Relaxed structures: CdZnS2

Biaxial strain was applied to CdZnS2 in the (10-10) plane. Positive strain is tensile. Indices refer to the conventional cell of the ordered crystal (P3m1). The atoms and the rest of the lattice relaxed, so that the only stress is the imposed one.

CdZnS2 (P3m1), +1% biaxial strain in the (10-10) plane, relaxed in PBEsol (VASP):
{"group": "Cm", "cell": {"a": 6.752, "b": 3.977, "c": 19.79, "beta": 90.0}, "sites": [["Cd", "2a", 0.167, 0.5, 0.6601], ["Cd", "2a", 0.1695, 0.5, 0.3267], ["Cd", "2a", 0.33, 0, 0.8392], ["S", "2a", 0.0063, 0, 0.3783], ["S", "2a", 0.1664, 0.5, 0.5324], ["S", "2a", 0.1702, 0.5, 0.1991], ["S", "2a", 0.3302, 0, 0.7122], ["S", "2a", 0.333, 0, 0.0447], ["S", "2a", 0.4932, 0.5, 0.8908], ["Zn", "2a", 0.0016, 0, 0.4958], ["Zn", "2a", 0.335, 0, 0.1624], ["Zn", "2a", 0.4977, 0.5, 0.0083]]}

CdZnS2 (P3m1), +2% biaxial strain in the (10-10) plane, relaxed in PBEsol (VASP):
{"group": "Cm", "cell": {"a": 6.686, "b": 4.016, "c": 19.986, "beta": 90.01}, "sites": [["Cd", "2a", 0.1678, 0.5, 0.6599], ["Cd", "2a", 0.1721, 0.5, 0.3265], ["Cd", "2a", 0.3272, 0, 0.839], ["S", "2a", 0.0126, 0, 0.3786], ["S", "2a", 0.1672, 0.5, 0.5328], ["S", "2a", 0.1727, 0.5, 0.1994], ["S", "2a", 0.3275, 0, 0.7124], ["S", "2a", 0.3319, 0, 0.0449], ["S", "2a", 0.4868, 0.5, 0.891], ["Zn", "2a", 0.0043, 0, 0.4955], ["Zn", "2a", 0.3355, 0, 0.1621], ["Zn", "2a", 0.4946, 0.5, 0.0079]]}

CdZnS2 (P3m1), +3% biaxial strain in the (10-10) plane, relaxed in PBEsol (VASP):
{"group": "Cm", "cell": {"a": 6.621, "b": 4.056, "c": 20.182, "beta": 90.04}, "sites": [["Cd", "2a", 0.1766, 0.5, 0.1613], ["Cd", "2a", 0.3246, 0, 0.6736], ["Cd", "2a", 0.3312, 0, 0.3402], ["S", "2a", 0.0205, 0, 0.1089], ["S", "2a", 0.17, 0.5, 0.9549], ["S", "2a", 0.175, 0.5, 0.2873], ["S", "2a", 0.3255, 0, 0.8002], ["S", "2a", 0.3306, 0, 0.4669], ["S", "2a", 0.4805, 0.5, 0.6211], ["Zn", "2a", 0.0094, 0, 0.9926], ["Zn", "2a", 0.1648, 0.5, 0.8382], ["Zn", "2a", 0.4914, 0.5, 0.5048]]}

CdZnS2 (P3m1), +3% biaxial strain in the (10-10) plane, other dimensions held, relaxed in PBEsol (VASP):
{"group": "Cm", "cell": {"a": 6.82, "b": 4.056, "c": 20.182, "beta": 90.0}, "sites": [["Cd", "2a", 0.1708, 0.5, 0.1607], ["Cd", "2a", 0.3297, 0, 0.6727], ["Cd", "2a", 0.332, 0, 0.3394], ["S", "2a", 0.009, 0, 0.1097], ["S", "2a", 0.1681, 0.5, 0.9553], ["S", "2a", 0.1702, 0.5, 0.2879], ["S", "2a", 0.3303, 0, 0.8004], ["S", "2a", 0.3322, 0, 0.4671], ["S", "2a", 0.4914, 0.5, 0.6217], ["Zn", "2a", 0.0037, 0, 0.9926], ["Zn", "2a", 0.1659, 0.5, 0.8379], ["Zn", "2a", 0.4967, 0.5, 0.5045]]}
